Relaxed structures: V4MnIr5

The amount of Ta in V4MnIr5 was varied, by putting it in place of one V atom (site 2 of 2) in cells of 20 and 10 atoms. In each cell the atoms and the lattice relaxed.

V4MnIr5 (P4/mmm), spin-polarized, relaxed in GAM (VASP) (doubtful):
{"group": "P4/mmm", "cell": {"a": 2.781, "c": 18.03}, "sites": [["Ir", "1d", 0.5, 0.5, 0.5], ["Ir", "2h", 0.5, 0.5, 0.1045], ["Ir", "2h", 0.5, 0.5, 0.3002], ["Mn", "1a", 0, 0, 0], ["V", "2g", 0, 0, 0.1999], ["V", "2g", 0, 0, 0.4]]}

Ta substituting for V (site 2 of 2) in V4MnIr5 (P4/mmm), 12.5% Ta, spin-polarized, relaxed in PBEsol (VASP):
20
Lattice="-2.7134 2.7134 0 -2.7134 -2.7134 0 2.7134 0 18.3331" pbc="T T T"
Ir -1.357 -1.357 1.718
Ir -1.357 1.357 1.718
V -2.713 0 3.581
V 0 0 3.588
Ir -1.357 -1.357 5.372
Ir -1.357 1.357 5.372
V -2.713 0 7.326
Ta 0 0 7.327
Ir -1.357 -1.357 9.283
Ir -1.357 1.357 9.283
V -2.713 0 11.071
V 0 0 11.066
Ir -1.357 -1.357 12.89
Ir -1.357 1.357 12.89
V -2.713 0 14.709
V 0 0 14.71
Ir -1.357 -1.357 16.57
Ir -1.357 1.357 16.57
Mn -2.713 0 18.312
Mn 0 0 18.312

Ta substituting for V (site 2 of 2) in V4MnIr5 (P4/mmm), 12.5% Ta, spin-polarized, relaxed in GAM (VASP) (doubtful):
20
Lattice="-2.8019 2.8019 0 -2.8019 -2.8019 0 2.8019 0 18.0596" pbc="T T T"
Ir -1.401 -1.401 1.851
Ir -1.401 1.401 1.851
V -2.802 0 3.542
V 0 0 3.548
Ir -1.401 -1.401 5.308
Ir -1.401 1.401 5.308
V -2.802 0 7.223
Ta 0 0 7.222
Ir -1.401 -1.401 9.14
Ir -1.401 1.401 9.14
V -2.802 0 10.899
V 0 0 10.895
Ir -1.401 -1.401 12.674
Ir -1.401 1.401 12.674
V -2.802 0 14.471
V 0 0 14.473
Ir -1.401 -1.401 16.176
Ir -1.401 1.401 16.176
Mn -2.802 0 18.043
Mn 0 0 18.043

Ta substituting for V (site 2 of 2) in V4MnIr5 (P4/mmm), 25% Ta, spin-polarized, relaxed in PBEsol (VASP):
10
Lattice="2.7523 0 0 0 2.7523 0 0 0 18.2523" pbc="T T T"
Ir 1.376 1.376 1.736
V 0 0 3.524
Ir 1.376 1.376 5.272
Ta 0 0 7.294
Ir 1.376 1.376 9.317
V 0 0 11.06
Ir 1.376 1.376 12.862
V 0 0 14.661
Ir 1.376 1.376 16.444
Mn 0 0 18.218

Ta substituting for V (site 2 of 2) in V4MnIr5 (P4/mmm), 25% Ta, spin-polarized, relaxed in GAM (VASP) (doubtful):
10
Lattice="2.8223 0 0 0 2.8223 0 0 0 18.0844" pbc="T T T"
Ir 1.411 1.411 1.838
V 0 0 3.5
Ir 1.411 1.411 5.236
Ta 0 0 7.229
Ir 1.411 1.411 9.22
V 0 0 10.955
Ir 1.411 1.411 12.723
V 0 0 14.511
Ir 1.411 1.411 16.193
Mn 0 0 18.058
